Relaxed structures: Ba2PdAg3Sb4

In Ba2PdAg3Sb4, one Ag atom in 12 (4-fold site) was replaced by Cu, Cd or Pb. All runs used one cell of 40 atoms, in which the atoms and the lattice relaxed.

Ba2PdAg3Sb4 (P-4m2), relaxed in r2SCAN:
{"group": "P-4m2", "cell": {"a": 4.863, "c": 11.267}, "sites": [["Ag", "1b", 0.5, 0.5, 0], ["Ag", "2g", 0, 0.5, 0.6348], ["Ba", "2g", 0, 0.5, 0.2393], ["Pd", "1a", 0, 0, 0], ["Sb", "1c", 0.5, 0.5, 0.5], ["Sb", "1d", 0, 0, 0.5], ["Sb", "2g", 0, 0.5, 0.879]]}

Ba2PdAg3Sb4 (P-4m2), relaxed in PBEsol:
{"group": "P-4m2", "cell": {"a": 4.78, "c": 11.184}, "sites": [["Ag", "1b", 0.5, 0.5, 0], ["Ag", "2g", 0, 0.5, 0.6358], ["Ba", "2g", 0, 0.5, 0.2395], ["Pd", "1a", 0, 0, 0], ["Sb", "1c", 0.5, 0.5, 0.5], ["Sb", "1d", 0, 0, 0.5], ["Sb", "2g", 0, 0.5, 0.8784]]}

Cu substituting for Ag (4-fold site) in Ba2PdAg3Sb4 (P-4m2), 1 in 12, relaxed in r2SCAN:
{"group": "I-4m2", "cell": {"a": 9.707, "c": 22.443}, "sites": [["Ag", "2b", 0, 0, 0.5], ["Ag", "4f", 0, 0.5, 0.0007], ["Ag", "8i", 0, 0.2494, 0.1805], ["Ag", "8i", 0, 0.2498, 0.6834], ["Ba", "8i", 0, 0.2498, 0.881], ["Ba", "8i", 0, 0.251, 0.3807], ["Cu", "2a", 0, 0, 0], ["Pd", "8g", 0.248, 0.248, 0.5], ["Sb", "2c", 0, 0.5, 0.25], ["Sb", "2d", 0, 0.5, 0.75], ["Sb", "4e", 0, 0, 0.2496], ["Sb", "8h", 0.2483, 0.2517, 0.25], ["Sb", "8i", 0, 0.2394, 0.0574], ["Sb", "8i", 0, 0.25, 0.5609]]}

Cu substituting for Ag (4-fold site) in Ba2PdAg3Sb4 (P-4m2), 1 in 12, relaxed in PBEsol:
{"group": "I-4m2", "cell": {"a": 9.542, "c": 22.285}, "sites": [["Ag", "2b", 0, 0, 0.5], ["Ag", "4f", 0, 0.5, 0.0008], ["Ag", "8i", 0, 0.2496, 0.1802], ["Ag", "8i", 0, 0.2497, 0.6828], ["Ba", "8i", 0, 0.2497, 0.881], ["Ba", "8i", 0, 0.2511, 0.3807], ["Cu", "2a", 0, 0, 0], ["Pd", "8g", 0.2479, 0.2479, 0.5], ["Sb", "2c", 0, 0.5, 0.25], ["Sb", "2d", 0, 0.5, 0.75], ["Sb", "4e", 0, 0, 0.2495], ["Sb", "8h", 0.2485, 0.2515, 0.25], ["Sb", "8i", 0, 0.2399, 0.0579], ["Sb", "8i", 0, 0.2501, 0.5613]]}

Cd substituting for Ag (4-fold site) in Ba2PdAg3Sb4 (P-4m2), 1 in 12, relaxed in r2SCAN:
{"group": "I-4m2", "cell": {"a": 9.706, "c": 22.727}, "sites": [["Ag", "2b", 0, 0, 0.5], ["Ag", "4f", 0, 0.5, 0.5018], ["Ag", "8i", 0, 0.2494, 0.6823], ["Ag", "8i", 0, 0.2496, 0.1832], ["Ba", "8i", 0, 0.2496, 0.3803], ["Ba", "8i", 0, 0.2518, 0.8788], ["Cd", "2a", 0, 0, 0], ["Pd", "8g", 0.2484, 0.2484, 0.5], ["Sb", "2c", 0, 0.5, 0.25], ["Sb", "2d", 0, 0.5, 0.75], ["Sb", "4e", 0, 0, 0.2503], ["Sb", "8h", 0.2498, 0.2502, 0.75], ["Sb", "8i", 0, 0.2495, 0.561], ["Sb", "8i", 0, 0.2533, 0.0624]]}

Cd substituting for Ag (4-fold site) in Ba2PdAg3Sb4 (P-4m2), 1 in 12, relaxed in PBEsol:
{"group": "I-4m2", "cell": {"a": 9.555, "c": 22.499}, "sites": [["Ag", "2b", 0, 0, 0.5], ["Ag", "4f", 0, 0.5, 0.5016], ["Ag", "8i", 0, 0.2496, 0.6819], ["Ag", "8i", 0, 0.2497, 0.183], ["Ba", "8i", 0, 0.2493, 0.3802], ["Ba", "8i", 0, 0.2515, 0.8789], ["Cd", "2a", 0, 0, 0], ["Pd", "8g", 0.2498, 0.2498, 0.5], ["Sb", "2c", 0, 0.5, 0.25], ["Sb", "2d", 0, 0.5, 0.75], ["Sb", "4e", 0, 0, 0.2504], ["Sb", "8h", 0.2496, 0.2504, 0.75], ["Sb", "8i", 0, 0.2495, 0.561], ["Sb", "8i", 0, 0.2543, 0.0627]]}

Pb substituting for Ag (4-fold site) in Ba2PdAg3Sb4 (P-4m2), 1 in 12, relaxed in r2SCAN:
{"group": "I-4m2", "cell": {"a": 9.784, "c": 22.607}, "sites": [["Ag", "2b", 0, 0, 0.5], ["Ag", "4f", 0, 0.5, 0.5041], ["Ag", "8i", 0, 0.2495, 0.683], ["Ag", "8i", 0, 0.2501, 0.1849], ["Ba", "8i", 0, 0.2459, 0.3793], ["Ba", "8i", 0, 0.2531, 0.8776], ["Pb", "2a", 0, 0, 0], ["Pd", "8g", 0.2496, 0.2496, 0], ["Sb", "2c", 0, 0.5, 0.25], ["Sb", "2d", 0, 0.5, 0.75], ["Sb", "4e", 0, 0, 0.2499], ["Sb", "8h", 0.2492, 0.2508, 0.75], ["Sb", "8i", 0, 0.249, 0.5608], ["Sb", "8i", 0, 0.2665, 0.064]]}

Pb substituting for Ag (4-fold site) in Ba2PdAg3Sb4 (P-4m2), 1 in 12, relaxed in PBEsol:
{"group": "I-4m2", "cell": {"a": 9.64, "c": 22.344}, "sites": [["Ag", "2b", 0, 0, 0.5], ["Ag", "4f", 0, 0.5, 0.5045], ["Ag", "8i", 0, 0.2498, 0.6826], ["Ag", "8i", 0, 0.25, 0.1848], ["Ba", "8i", 0, 0.2458, 0.3792], ["Ba", "8i", 0, 0.2524, 0.8778], ["Pb", "2a", 0, 0, 0], ["Pd", "8g", 0.2481, 0.2481, 0], ["Sb", "2c", 0, 0.5, 0.25], ["Sb", "2d", 0, 0.5, 0.75], ["Sb", "4e", 0, 0, 0.2501], ["Sb", "8h", 0.2489, 0.2511, 0.75], ["Sb", "8i", 0, 0.2486, 0.5608], ["Sb", "8i", 0, 0.2682, 0.0642]]}
